Relaxed structures from a DFT study of Fe on Si's site in Si3N4 (P31c)

They can include metastable forms and reference structures, such as a clean host or a free molecule. Learned potentials proposed many of the starting structures, and made any amorphous part.

A periodic cell (FeN48Si35, charge -2, atomic moments summing to 3.6 μB), relaxed in r2SCAN:
84
Lattice="3.8763 -6.7139 5.6197 -7.7525 0 5.6197 -3.8763 -6.7139 -5.6197" pbc="T T T"
N -3.881 -6.719 -3.985
N -2.662 -8.844 -2.621
N -6.333 -6.705 -2.597
N -2.629 -4.619 -2.59
N -1.601 -11.127 -1.302
N -5.09 -9.294 -1.309
N -8.794 -6.419 -1.293
N -1.031 -6.406 -1.278
N -1.171 -2.623 -1.276
Si -3.559 -8.447 -1.172
N -3.875 -6.739 -1.181
Si -5.501 -6.166 -1.156
N -5.546 -4.446 -1.247
Si -2.569 -5.613 -1.145
Si -1.376 -9.985 0.011
Si -6.19 -9.598 -0.01
Si -8.003 -7.28 -0.015
Si -0.177 -7.248 0.002
Si -5.252 -3.255 -0.014
Si -2.33 -2.895 -0.007
N -2.692 -8.983 0.12
N -6.385 -6.754 0.191
N -2.692 -4.57 0.214
N -1.159 -10.827 1.547
N -5.608 -9.029 1.535
N -8.804 -7.012 1.516
N -0.828 -6.901 1.489
N -5.037 -3.987 1.547
N -1.697 -2.315 1.516
Si 0.306 -11.729 1.643
Si -10.324 -7.842 1.632
Si -5.555 -7.278 1.628
N -4.067 -6.581 1.646
Si -3.615 -4.997 1.644
Si -1.633 -0.581 1.638
Fe -2.523 -7.776 1.689
N -3.874 -11.199 2.503
N -7.76 -4.474 2.497
N 0.025 -4.435 2.55
Si -4.093 -12.876 2.805
Si -2.296 -10.529 2.844
Si -5.211 -10.14 2.81
Si -7.996 -6.167 2.813
Si -0.165 -6.138 2.794
Si -6.188 -3.808 2.805
Si 1.601 -3.811 2.826
Si -9.116 -3.447 2.812
Si -1.358 -3.436 2.808
N -6.495 -11.316 3.019
N -6.384 -6.724 3.036
N 1.475 -6.674 3.03
N -2.634 -4.589 3.014
N -6.551 -2.127 3.052
N -2.616 -8.941 3.22
N -0.994 -6.374 4.336
N -5.571 -4.414 4.328
Si -6.435 -12.299 4.448
N -5.059 -9.333 4.354
Si -5.481 -6.158 4.407
Si 2.277 -6.125 4.449
Si -2.548 -5.601 4.42
Si -3.558 -8.442 4.484
N -3.853 -6.725 4.453
Si -7.45 -1.708 4.46
N -7.76 -8.952 5.314
N -0.013 -8.936 5.286
N -3.902 -2.252 5.295
Si -6.202 -9.598 5.623
Si -0.215 -7.25 5.601
Si -5.239 -3.292 5.61
N -6.532 -11.298 5.843
N -6.254 -6.768 5.793
N 1.432 -6.731 5.829
N -2.668 -4.581 5.816
N -6.519 -2.132 5.834
N -2.663 -8.837 5.901
N -1.016 -7.026 7.146
N -5.027 -4.096 7.144
N -5.572 -9.032 7.162
Si -2.551 -7.834 7.285
Si -5.493 -7.291 7.252
N -3.858 -6.708 7.278
Si -3.548 -5.009 7.25
N -3.858 -6.724 10.092

A periodic cell (FeN48Si35), relaxed in r2SCAN:
84
Lattice="3.8763 -6.7139 5.6197 -7.7525 0 5.6197 -3.8763 -6.7139 -5.6197" pbc="T T T"
N -3.879 -6.717 -3.976
N -2.669 -8.843 -2.591
N -6.331 -6.69 -2.597
N -2.63 -4.602 -2.592
N -1.678 -11.117 -1.278
N -5.05 -9.327 -1.278
N -8.783 -6.41 -1.283
N -1.03 -6.409 -1.286
N -5.568 -4.407 -1.269
N -1.162 -2.619 -1.278
Si -3.574 -8.41 -1.167
N -3.883 -6.711 -1.168
Si -5.512 -6.139 -1.166
Si -2.563 -5.595 -1.167
Si -1.343 -9.99 0.003
Si -6.192 -9.608 -0.002
Si -7.985 -7.271 -0.009
Si -0.205 -7.275 -0.03
Si -5.234 -3.268 -0.003
Si -2.308 -2.891 -0.004
N -2.631 -8.848 0.193
N -6.348 -6.741 0.208
N -2.665 -4.578 0.216
N -1.153 -10.813 1.534
N -5.59 -9.033 1.534
N -8.786 -7.02 1.525
N -0.95 -6.989 1.514
N -5.036 -4.07 1.537
N -1.693 -2.314 1.529
Si 0.317 -11.732 1.643
Si -10.315 -7.836 1.641
Si -5.537 -7.303 1.634
N -3.938 -6.677 1.632
Si -3.568 -4.995 1.639
Si -1.632 -0.58 1.64
Fe -2.527 -7.803 1.69
N -3.881 -11.193 2.489
N -7.755 -4.473 2.493
N 0.007 -4.461 2.51
Si -4.098 -12.879 2.807
Si -2.301 -10.561 2.807
Si -5.23 -10.155 2.806
Si -7.982 -6.16 2.802
Si -0.193 -6.143 2.824
Si -6.185 -3.816 2.81
Si 1.581 -3.813 2.817
Si -9.106 -3.441 2.811
Si -1.352 -3.434 2.81
N -6.507 -11.316 3.027
N -6.343 -6.697 3.027
N 1.439 -6.688 3.029
N -2.626 -4.6 3.023
N -6.546 -2.13 3.035
N -2.659 -8.889 3.085
N -5.04 -9.338 4.342
N -1.022 -6.404 4.338
N -5.57 -4.402 4.339
N -3.874 -6.715 4.449
Si -5.503 -6.134 4.44
Si -2.558 -5.593 4.446
Si -6.434 -12.306 4.451
Si -3.576 -8.416 4.476
Si 2.255 -6.134 4.456
Si -7.442 -1.702 4.457
N -7.744 -8.962 5.295
N -0.004 -8.95 5.301
N -3.887 -2.244 5.299
Si -6.178 -9.612 5.622
Si -0.221 -7.264 5.619
Si -5.233 -3.279 5.62
N -6.538 -11.299 5.84
N -6.314 -6.743 5.823
N 1.422 -6.736 5.835
N -2.671 -4.583 5.831
N -6.512 -2.121 5.84
N -2.639 -8.828 5.853
N -5.568 -9.029 7.153
N -1.026 -7.021 7.151
N -5.034 -4.09 7.156
Si -2.557 -7.833 7.271
Si -5.505 -7.293 7.257
N -3.874 -6.713 7.266
Si -3.562 -5.011 7.259
N -3.872 -6.715 10.08

A periodic cell (FeN48Si35, atomic moments summing to 1.8 μB), relaxed in r2SCAN:
84
Lattice="3.8763 -6.7139 5.6197 -7.7525 0 5.6197 -3.8763 -6.7139 -5.6197" pbc="T T T"
N -3.88 -6.716 -3.977
N -2.674 -8.851 -2.623
N -6.329 -6.686 -2.593
N -2.633 -4.607 -2.587
N -1.666 -11.129 -1.3
N -5.038 -9.329 -1.28
N -8.777 -6.405 -1.282
N -1.037 -6.413 -1.275
N -5.564 -4.404 -1.272
N -1.167 -2.622 -1.275
Si -3.558 -8.415 -1.194
N -3.881 -6.717 -1.158
Si -5.509 -6.138 -1.161
Si -2.566 -5.597 -1.156
Si -1.332 -10.005 -0.021
Si -6.181 -9.602 -0.001
Si -7.979 -7.265 -0.005
Si -0.2 -7.291 -0.033
Si -5.234 -3.264 -0.003
Si -2.313 -2.891 0.001
N -2.603 -8.871 0.134
N -6.341 -6.733 0.219
N -2.677 -4.578 0.224
N -1.151 -10.808 1.528
N -5.585 -9.029 1.539
N -8.789 -7.015 1.525
N -0.939 -7.014 1.516
N -5.043 -4.057 1.537
N -1.695 -2.312 1.532
Si 0.317 -11.732 1.644
Si -10.316 -7.836 1.625
Si -1.633 -0.578 1.641
Fe -2.539 -7.818 1.673
Si -5.546 -7.297 1.659
N -3.961 -6.657 1.699
Si -3.58 -4.987 1.655
N -3.875 -11.184 2.492
N -7.761 -4.475 2.499
N 0.005 -4.466 2.499
Si -4.095 -12.873 2.808
Si -2.294 -10.552 2.805
Si -5.231 -10.155 2.81
Si -7.993 -6.162 2.811
Si -0.198 -6.146 2.824
Si -6.192 -3.815 2.809
Si 1.583 -3.82 2.8
Si -9.111 -3.442 2.814
Si -1.351 -3.436 2.808
N -6.504 -11.318 3.025
N -6.365 -6.707 3.047
N 1.432 -6.698 3.028
N -2.629 -4.592 3.03
N -6.551 -2.131 3.031
N -2.666 -8.875 3.099
N -5.038 -9.339 4.346
N -1.023 -6.4 4.342
N -5.57 -4.399 4.335
Si -6.433 -12.31 4.449
Si -5.511 -6.13 4.445
Si 2.255 -6.141 4.448
Si -2.56 -5.589 4.448
Si -3.585 -8.406 4.489
N -3.881 -6.707 4.461
Si -7.446 -1.705 4.451
N -7.734 -8.972 5.283
N -0.005 -8.946 5.301
N -3.877 -2.238 5.3
Si -6.174 -9.62 5.623
Si -0.218 -7.259 5.618
Si -5.227 -3.273 5.61
N -6.534 -11.306 5.842
N -6.318 -6.743 5.828
N 1.425 -6.731 5.835
N -2.665 -4.577 5.834
N -6.508 -2.117 5.826
N -2.637 -8.822 5.854
N -5.03 -4.091 7.142
N -5.568 -9.032 7.153
N -1.025 -7.016 7.151
Si -2.557 -7.828 7.273
Si -5.505 -7.296 7.257
N -3.876 -6.712 7.267
Si -3.56 -5.012 7.257
N -3.871 -6.719 10.078

A periodic cell (FeN48Si35, atomic moments summing to 3.7 μB), relaxed in r2SCAN:
84
Lattice="3.8763 -6.7139 5.6197 -7.7525 0 5.6197 -3.8763 -6.7139 -5.6197" pbc="T T T"
N -3.877 -6.721 -3.971
N -2.655 -8.843 -2.604
N -6.327 -6.692 -2.593
N -2.632 -4.605 -2.587
N -1.649 -11.13 -1.298
N -5.042 -9.317 -1.281
N -8.783 -6.411 -1.281
N -1.032 -6.409 -1.291
N -5.556 -4.42 -1.263
N -1.164 -2.62 -1.277
Si -3.555 -8.422 -1.183
Si -5.503 -6.15 -1.158
Si -2.56 -5.593 -1.155
N -3.871 -6.723 -1.145
Si -1.33 -10.02 -0.004
Si -6.179 -9.602 0
Si -7.98 -7.268 -0.005
Si -0.197 -7.26 -0.037
Si -5.233 -3.266 -0.006
Si -2.313 -2.886 -0.005
N -2.628 -8.92 0.162
N -6.341 -6.74 0.218
N -2.676 -4.569 0.219
N -1.159 -10.828 1.539
N -5.57 -9.028 1.537
N -8.788 -7.012 1.52
N -0.958 -6.913 1.468
N -5.037 -4.043 1.539
N -1.698 -2.31 1.528
Si 0.315 -11.737 1.649
Si -10.311 -7.838 1.632
Si -1.632 -0.577 1.638
Fe -2.548 -7.826 1.662
Si -5.539 -7.293 1.656
N -3.96 -6.625 1.696
Si -3.575 -4.965 1.654
N -3.887 -11.203 2.493
N -7.756 -4.471 2.493
N 0.014 -4.446 2.516
Si -4.1 -12.887 2.808
Si -2.307 -10.582 2.82
Si -5.232 -10.16 2.812
Si -7.988 -6.157 2.801
Si -0.203 -6.129 2.807
Si -6.188 -3.812 2.808
Si 1.593 -3.814 2.809
Si -9.109 -3.442 2.813
Si -1.349 -3.427 2.811
N -6.51 -11.319 3.026
N -6.36 -6.704 3.04
N 1.428 -6.694 3.018
N -2.627 -4.58 3.033
N -6.549 -2.13 3.032
N -2.686 -8.925 3.116
N -5.058 -9.34 4.348
N -1.022 -6.398 4.33
N -5.564 -4.399 4.332
Si -5.502 -6.132 4.437
Si 2.254 -6.143 4.443
Si -2.558 -5.591 4.443
Si -6.439 -12.309 4.45
Si -3.594 -8.426 4.487
N -3.875 -6.716 4.455
Si -7.442 -1.707 4.454
N -7.75 -8.957 5.317
N -0.007 -8.944 5.29
N -3.876 -2.24 5.304
Si -6.187 -9.612 5.629
Si -0.22 -7.259 5.609
Si -5.226 -3.276 5.613
N -6.55 -11.3 5.84
N -6.305 -6.746 5.819
N 1.424 -6.733 5.83
N -2.662 -4.58 5.834
N -6.508 -2.121 5.833
N -2.641 -8.831 5.851
N -1.024 -7.026 7.146
N -5.029 -4.093 7.144
N -5.566 -9.031 7.154
Si -2.557 -7.834 7.269
Si -5.503 -7.296 7.254
N -3.874 -6.714 7.265
Si -3.559 -5.013 7.256
N -3.873 -6.723 10.078

A periodic cell (FeN48Si35, charge +2, atomic moments summing to 1.7 μB), relaxed in r2SCAN:
84
Lattice="3.8763 -6.7139 5.6197 -7.7525 0 5.6197 -3.8763 -6.7139 -5.6197" pbc="T T T"
N -3.878 -6.717 -3.951
N -2.665 -8.844 -2.58
N -6.328 -6.673 -2.594
N -2.63 -4.596 -2.592
N -1.698 -11.118 -1.277
N -5.04 -9.345 -1.272
N -8.778 -6.397 -1.279
N -1.033 -6.409 -1.292
N -5.57 -4.398 -1.271
N -1.16 -2.616 -1.279
Si -3.604 -8.401 -1.202
Si -5.525 -6.129 -1.16
Si -2.554 -5.576 -1.171
N -3.883 -6.703 -1.127
Si -0.186 -7.265 -0.07
Si -1.303 -10.026 -0.006
Si -6.2 -9.614 -0.003
Si -7.986 -7.267 -0.008
Si -5.228 -3.267 -0.003
Si -2.299 -2.879 -0.004
N -2.616 -8.821 0.205
N -6.336 -6.74 0.219
N -2.651 -4.576 0.219
N -1.152 -10.811 1.533
N -5.573 -9.042 1.528
N -8.783 -7.019 1.527
N -0.989 -6.999 1.505
N -5.037 -4.094 1.531
N -1.695 -2.312 1.537
Si 0.326 -11.733 1.646
Si -10.308 -7.833 1.638
Si -5.564 -7.33 1.642
N -3.881 -6.713 1.628
Si -3.547 -4.952 1.639
Si -1.636 -0.579 1.645
Fe -2.525 -7.84 1.671
N -3.884 -11.182 2.484
N -7.752 -4.467 2.49
N 0 -4.472 2.5
Si -4.103 -12.878 2.808
Si -2.299 -10.603 2.801
Si -5.247 -10.168 2.804
Si -7.98 -6.147 2.788
Si -6.186 -3.813 2.813
Si 1.582 -3.82 2.804
Si -9.102 -3.434 2.811
Si -1.356 -3.437 2.803
Si -0.194 -6.14 2.859
N -6.518 -11.318 3.028
N -6.334 -6.694 3.027
N 1.427 -6.7 3.029
N -2.624 -4.61 3.029
N -6.542 -2.128 3.031
N -2.654 -8.876 3.063
N -5.043 -9.338 4.333
N -1.034 -6.422 4.345
N -5.568 -4.394 4.338
N -3.885 -6.711 4.412
Si -5.512 -6.115 4.444
Si -6.436 -12.309 4.45
Si -3.6 -8.409 4.5
Si 2.249 -6.148 4.46
Si -2.557 -5.591 4.458
Si -7.44 -1.704 4.457
N -7.747 -8.952 5.301
N -0.002 -8.954 5.307
N -3.883 -2.238 5.303
Si -6.168 -9.617 5.629
Si -0.218 -7.269 5.631
Si -5.233 -3.273 5.619
N -6.554 -11.294 5.834
N -2.634 -8.825 5.842
N -6.323 -6.731 5.83
N 1.421 -6.733 5.842
N -2.672 -4.585 5.837
N -6.513 -2.117 5.845
N -5.57 -9.026 7.15
N -1.028 -7.017 7.153
N -3.878 -6.715 7.249
N -5.036 -4.09 7.152
Si -2.555 -7.828 7.273
Si -5.503 -7.296 7.26
Si -3.569 -5.014 7.26
N -3.876 -6.715 10.082

A periodic cell (FeN48Si35, charge -4, atomic moments summing to 2.2 μB), relaxed in r2SCAN:
84
Lattice="3.8763 -6.7139 5.6197 -7.7525 0 5.6197 -3.8763 -6.7139 -5.6197" pbc="T T T"
N -3.863 -6.732 -4.015
N -6.366 -6.692 -2.618
N -2.61 -8.811 -2.548
N -2.576 -4.676 -2.53
N -1.49 -11.181 -1.33
N -5.112 -9.242 -1.291
N -3.965 -6.709 -1.324
N -8.789 -6.407 -1.292
N -0.89 -6.348 -1.291
N -5.604 -4.381 -1.26
N -1.143 -2.626 -1.265
Si -5.526 -6.112 -1.199
Si -3.516 -8.413 -1.026
Si -2.506 -5.889 -0.854
Si -1.349 -10.083 0.033
Si -6.192 -9.579 -0.008
Si -7.992 -7.263 -0.014
Si -0.287 -7.296 0.043
Si -5.24 -3.237 -0.019
Si -2.308 -2.905 -0.003
N -2.855 -9.43 0.143
N -6.379 -6.724 0.178
N -2.674 -4.549 0.253
Fe -2.515 -7.707 1.051
N -5.631 -9 1.538
N -8.785 -7.002 1.517
N -1.679 -2.304 1.525
N -1.111 -10.87 1.584
Si -5.514 -7.244 1.608
N -0.818 -6.889 1.565
N -4.029 -6.552 1.608
N -5.015 -3.951 1.555
Si -1.617 -0.567 1.647
Si 0.363 -11.747 1.723
Si -10.305 -7.839 1.673
Si -3.588 -4.972 1.66
N -7.732 -4.437 2.449
N -3.88 -11.178 2.501
N 0.048 -4.404 2.623
Si -4.105 -12.848 2.799
Si -2.306 -10.45 2.793
Si -5.203 -10.113 2.803
Si -7.968 -6.12 2.793
Si -0.163 -6.12 2.834
Si -6.175 -3.792 2.804
Si -9.131 -3.486 2.838
Si -1.342 -3.396 2.85
Si 1.628 -3.781 2.884
N -6.483 -11.311 3.022
N -2.664 -8.838 3.028
N -6.347 -6.674 2.999
N 1.476 -6.689 3.039
N -2.625 -4.553 3.044
N -6.527 -2.108 3.044
N -5.588 -4.404 4.344
N -5.045 -9.317 4.351
Si -3.527 -8.403 4.377
N -3.861 -6.693 4.443
N -0.991 -6.346 4.376
Si -5.507 -6.164 4.423
Si 2.305 -6.156 4.439
Si -2.55 -5.583 4.429
Si -6.431 -12.288 4.463
Si -7.426 -1.714 4.466
N -7.772 -8.997 5.333
N 0.01 -8.922 5.289
N -3.911 -2.24 5.302
Si -6.19 -9.595 5.634
Si -0.205 -7.238 5.614
Si -5.237 -3.289 5.629
N -2.64 -8.792 5.835
N -6.276 -6.82 5.786
N 1.448 -6.728 5.827
N -2.683 -4.565 5.829
N -6.508 -11.305 5.864
N -6.513 -2.134 5.861
N -1.026 -7.006 7.146
N -5.57 -9.043 7.182
Si -5.515 -7.304 7.244
N -5.028 -4.081 7.165
Si -2.56 -7.824 7.256
N -3.872 -6.703 7.275
Si -3.555 -5.002 7.265
N -3.832 -6.739 10.084

A periodic cell (FeN48Si35, charge -3, atomic moments summing to 2.9 μB), relaxed in r2SCAN:
84
Lattice="3.8763 -6.7139 5.6197 -7.7525 0 5.6197 -3.8763 -6.7139 -5.6197" pbc="T T T"
N -3.859 -6.731 -3.988
N -6.335 -6.699 -2.601
N -2.605 -4.607 -2.587
N -2.612 -8.821 -2.543
N -1.488 -11.19 -1.343
N -5.121 -9.22 -1.302
N -8.79 -6.418 -1.285
N -1.012 -6.36 -1.287
N -1.154 -2.621 -1.276
N -3.881 -6.706 -1.227
Si -5.496 -6.143 -1.169
N -5.56 -4.415 -1.249
Si -2.563 -5.607 -1.144
Si -3.517 -8.45 -1.028
Si -1.368 -10.101 0.021
Si -6.192 -9.581 -0.009
Si -7.993 -7.269 -0.007
Si -5.242 -3.244 -0.015
Si -2.312 -2.885 0
N -2.882 -9.468 0.138
Si -0.316 -7.266 0.052
N -6.373 -6.74 0.191
N -2.68 -4.553 0.213
Fe -2.581 -7.853 1.253
N -5.624 -9.011 1.541
N -8.791 -7.004 1.524
N -0.909 -6.834 1.541
N -1.674 -2.307 1.521
N -1.131 -10.884 1.573
Si -5.523 -7.256 1.626
N -4.029 -6.566 1.637
Si -3.586 -4.986 1.648
N -5.019 -3.976 1.55
Si -1.618 -0.572 1.645
Si 0.337 -11.745 1.658
Si -10.304 -7.852 1.676
N -3.875 -11.195 2.524
N -7.744 -4.457 2.475
N 0.042 -4.407 2.619
Si -4.091 -12.867 2.814
Si -2.297 -10.498 2.823
Si -5.205 -10.128 2.805
Si -7.983 -6.148 2.813
Si -0.189 -6.12 2.827
Si -6.174 -3.807 2.806
Si -9.102 -3.438 2.805
Si -1.345 -3.399 2.847
Si 1.626 -3.794 2.873
N -6.483 -11.32 3.014
N -6.371 -6.699 3.023
N 1.451 -6.7 3.032
N -2.626 -4.558 3.029
N -6.542 -2.124 3.045
N -2.635 -8.891 3.095
N -5.065 -9.312 4.344
N -5.585 -4.411 4.343
Si -6.433 -12.296 4.448
Si -3.537 -8.421 4.405
N -1.002 -6.359 4.373
Si -5.512 -6.167 4.429
Si 2.294 -6.166 4.431
Si -2.558 -5.589 4.424
N -3.87 -6.707 4.454
Si -7.428 -1.718 4.471
N 0.002 -8.925 5.295
N -3.911 -2.243 5.306
N -7.81 -8.972 5.35
Si -6.216 -9.58 5.617
Si -0.212 -7.24 5.617
Si -5.238 -3.293 5.628
N -6.524 -11.296 5.842
N -6.315 -6.795 5.793
N 1.446 -6.733 5.827
N -2.683 -4.567 5.82
N -2.651 -8.812 5.855
N -6.519 -2.142 5.864
N -5.571 -9.029 7.156
Si -5.523 -7.288 7.237
N -1.02 -7.02 7.159
N -5.029 -4.09 7.159
Si -2.562 -7.83 7.264
N -3.877 -6.706 7.273
Si -3.554 -5.005 7.257
N -3.838 -6.745 10.088

A periodic cell (FeN48Si35, charge -1, atomic moments summing to 4.5 μB), relaxed in r2SCAN:
84
Lattice="3.8763 -6.7139 5.6197 -7.7525 0 5.6197 -3.8763 -6.7139 -5.6197" pbc="T T T"
N -3.879 -6.719 -3.979
N -2.662 -8.847 -2.618
N -6.329 -6.7 -2.593
N -2.63 -4.613 -2.59
N -1.627 -11.129 -1.301
N -5.072 -9.308 -1.303
N -8.788 -6.413 -1.285
N -1.03 -6.403 -1.271
N -1.168 -2.619 -1.278
Si -3.565 -8.441 -1.19
N -3.873 -6.736 -1.168
Si -5.502 -6.16 -1.156
Si -2.567 -5.603 -1.153
N -5.545 -4.436 -1.25
Si -1.354 -10 -0.003
Si -6.185 -9.6 -0.008
Si -7.994 -7.273 -0.008
Si -0.19 -7.251 0.002
Si -5.242 -3.258 -0.007
Si -2.322 -2.889 -0.009
N -2.672 -8.955 0.13
N -6.367 -6.746 0.205
N -2.688 -4.568 0.214
N -1.159 -10.822 1.54
N -5.582 -9.024 1.532
N -8.795 -7.013 1.524
N -0.895 -6.936 1.507
N -5.038 -4.013 1.546
N -1.696 -2.314 1.519
Si 0.31 -11.73 1.643
Si -10.318 -7.839 1.631
Si -5.551 -7.279 1.64
N -4.018 -6.6 1.646
Si -3.6 -4.978 1.645
Si -1.633 -0.58 1.639
Fe -2.574 -7.82 1.653
N -3.874 -11.196 2.506
N -7.758 -4.473 2.499
N 0.017 -4.449 2.528
Si -4.094 -12.878 2.809
Si -2.293 -10.553 2.842
Si -5.22 -10.148 2.81
Si -7.993 -6.162 2.815
Si -0.181 -6.145 2.804
Si -6.189 -3.809 2.809
Si 1.594 -3.817 2.814
Si -9.113 -3.444 2.812
Si -1.356 -3.438 2.803
N -6.501 -11.315 3.02
N -6.371 -6.711 3.039
N 1.457 -6.683 3.028
N -2.634 -4.59 3.019
N -6.55 -2.127 3.045
N -2.621 -8.93 3.176
N -5.053 -9.333 4.349
N -1.005 -6.382 4.339
N -5.567 -4.407 4.331
Si -6.435 -12.302 4.448
N -3.86 -6.723 4.447
Si -5.489 -6.147 4.425
Si 2.267 -6.134 4.448
Si -2.551 -5.595 4.431
Si -3.564 -8.435 4.481
Si -7.446 -1.705 4.457
N -7.756 -8.95 5.315
N -0.01 -8.938 5.289
N -3.891 -2.245 5.304
Si -6.193 -9.601 5.623
Si -0.217 -7.252 5.609
Si -5.233 -3.286 5.612
N -6.541 -11.296 5.839
N -6.28 -6.753 5.81
N 1.429 -6.73 5.832
N -2.665 -4.578 5.823
N -6.513 -2.125 5.833
N -2.652 -8.833 5.88
N -5.028 -4.096 7.145
N -5.569 -9.03 7.158
N -1.018 -7.023 7.15
Si -2.552 -7.834 7.278
Si -5.495 -7.292 7.255
N -3.863 -6.71 7.271
Si -3.553 -5.011 7.252
N -3.864 -6.721 10.086

A periodic cell (FeN48Si35, charge +1, atomic moments summing to 0.9 μB), relaxed in r2SCAN:
84
Lattice="3.8763 -6.7139 5.6197 -7.7525 0 5.6197 -3.8763 -6.7139 -5.6197" pbc="T T T"
N -3.876 -6.719 -3.964
N -2.665 -8.843 -2.589
N -6.33 -6.683 -2.598
N -2.631 -4.602 -2.593
N -1.69 -11.119 -1.278
N -5.036 -9.337 -1.275
N -8.78 -6.406 -1.286
N -1.032 -6.413 -1.29
N -5.574 -4.4 -1.276
N -1.163 -2.622 -1.281
Si -3.581 -8.399 -1.19
Si -5.52 -6.132 -1.167
Si -2.557 -5.587 -1.17
N -3.886 -6.703 -1.14
Si -0.195 -7.28 -0.053
Si -1.325 -10.013 0
Si -6.195 -9.614 -0.009
Si -7.988 -7.272 -0.014
Si -5.23 -3.272 -0.006
Si -2.303 -2.888 -0.004
N -2.622 -8.831 0.201
N -6.344 -6.741 0.209
N -2.658 -4.582 0.218
N -1.152 -10.816 1.532
N -5.589 -9.045 1.529
N -8.783 -7.022 1.522
N -0.962 -7.002 1.51
N -5.038 -4.092 1.531
N -1.693 -2.315 1.532
Si 0.323 -11.736 1.641
Si -10.311 -7.838 1.635
Si -5.564 -7.327 1.633
N -3.914 -6.714 1.637
Si -3.555 -4.977 1.639
Si -1.632 -0.581 1.641
Fe -2.527 -7.811 1.667
N -3.884 -11.188 2.481
N -7.755 -4.474 2.488
N 0.006 -4.468 2.5
Si -4.101 -12.88 2.802
Si -2.303 -10.578 2.796
Si -5.242 -10.167 2.803
Si -7.983 -6.157 2.793
Si -0.19 -6.142 2.837
Si -6.187 -3.82 2.809
Si 1.583 -3.817 2.809
Si -9.105 -3.44 2.807
Si -1.349 -3.438 2.805
N -6.514 -11.321 3.024
N -6.339 -6.699 3.024
N 1.434 -6.696 3.025
N -2.624 -4.606 3.024
N -6.544 -2.134 3.027
N -2.654 -8.873 3.059
N -5.036 -9.34 4.333
N -1.027 -6.416 4.337
N -5.57 -4.401 4.336
Si -6.437 -12.313 4.447
N -3.88 -6.713 4.421
Si -5.51 -6.127 4.439
Si -2.555 -5.594 4.449
Si -3.583 -8.412 4.483
Si 2.253 -6.143 4.454
Si -7.442 -1.707 4.451
N -7.746 -8.965 5.287
N -0.002 -8.955 5.303
N -3.884 -2.244 5.294
Si -6.174 -9.619 5.619
Si -0.217 -7.269 5.621
Si -5.235 -3.276 5.615
N -6.544 -11.301 5.834
N -2.632 -8.827 5.842
N -6.32 -6.742 5.823
N 1.424 -6.738 5.835
N -2.672 -4.586 5.831
N -6.514 -2.12 5.837
N -5.569 -9.031 7.146
N -1.027 -7.021 7.147
N -5.035 -4.091 7.15
N -3.877 -6.716 7.25
Si -2.557 -7.832 7.268
Si -5.504 -7.299 7.255
Si -3.567 -5.015 7.257
N -3.874 -6.72 10.075

A periodic cell (FeN48Si35, charge +1, atomic moments summing to 2.7 μB), relaxed in r2SCAN:
84
Lattice="3.8763 -6.7139 5.6197 -7.7525 0 5.6197 -3.8763 -6.7139 -5.6197" pbc="T T T"
N -3.877 -6.719 -3.966
N -2.67 -8.851 -2.609
N -6.326 -6.68 -2.594
N -2.634 -4.602 -2.585
N -1.675 -11.131 -1.298
N -5.03 -9.337 -1.271
N -8.775 -6.399 -1.28
N -1.037 -6.413 -1.283
N -5.562 -4.398 -1.273
N -1.163 -2.62 -1.275
Si -3.574 -8.407 -1.204
Si -5.512 -6.135 -1.16
Si -2.562 -5.588 -1.157
N -3.88 -6.712 -1.139
Si -0.191 -7.283 -0.059
Si -1.304 -10.027 -0.025
Si -6.185 -9.606 0.001
Si -7.98 -7.263 -0.005
Si -5.23 -3.262 -0.003
Si -2.306 -2.887 0.001
N -2.595 -8.869 0.153
N -6.336 -6.731 0.222
N -2.67 -4.578 0.229
N -1.148 -10.81 1.528
N -5.571 -9.03 1.536
N -8.787 -7.014 1.525
N -0.973 -7.007 1.497
N -5.043 -4.067 1.534
N -1.694 -2.312 1.536
Si 0.323 -11.738 1.648
Si -10.312 -7.836 1.627
Fe -2.547 -7.845 1.648
Si -1.631 -0.578 1.643
Si -5.556 -7.304 1.659
N -3.936 -6.665 1.7
Si -3.569 -4.964 1.661
N -3.877 -11.18 2.489
N -7.76 -4.471 2.494
N 0.001 -4.476 2.495
Si -4.097 -12.874 2.809
Si -2.293 -10.579 2.802
Si -5.239 -10.16 2.808
Si -7.992 -6.154 2.801
Si -0.201 -6.15 2.841
Si -6.193 -3.813 2.809
Si 1.581 -3.823 2.797
Si -9.11 -3.439 2.815
Si -1.35 -3.435 2.809
N -6.51 -11.318 3.027
N -6.36 -6.702 3.045
N 1.425 -6.707 3.029
N -2.627 -4.59 3.038
N -6.55 -2.129 3.027
N -2.669 -8.87 3.082
N -5.04 -9.338 4.341
N -1.031 -6.411 4.343
N -5.569 -4.392 4.333
Si -6.436 -12.312 4.45
N -3.887 -6.704 4.446
Si -5.516 -6.117 4.446
Si -3.6 -8.401 4.497
Si 2.253 -6.151 4.452
Si -2.56 -5.587 4.455
Si -7.442 -1.706 4.453
N -7.734 -8.966 5.288
N -0.002 -8.948 5.305
N -3.874 -2.235 5.303
Si -6.168 -9.621 5.627
Si -0.218 -7.262 5.625
Si -5.226 -3.27 5.612
N -6.547 -11.301 5.838
N -2.634 -8.819 5.843
N -6.324 -6.734 5.831
N 1.424 -6.733 5.838
N -2.663 -4.579 5.839
N -6.507 -2.117 5.831
N -5.034 -4.093 7.142
N -5.567 -9.031 7.151
N -1.026 -7.014 7.153
Si -2.557 -7.825 7.272
Si -5.506 -7.297 7.258
N -3.879 -6.712 7.26
Si -3.564 -5.012 7.259
N -3.873 -6.72 10.076
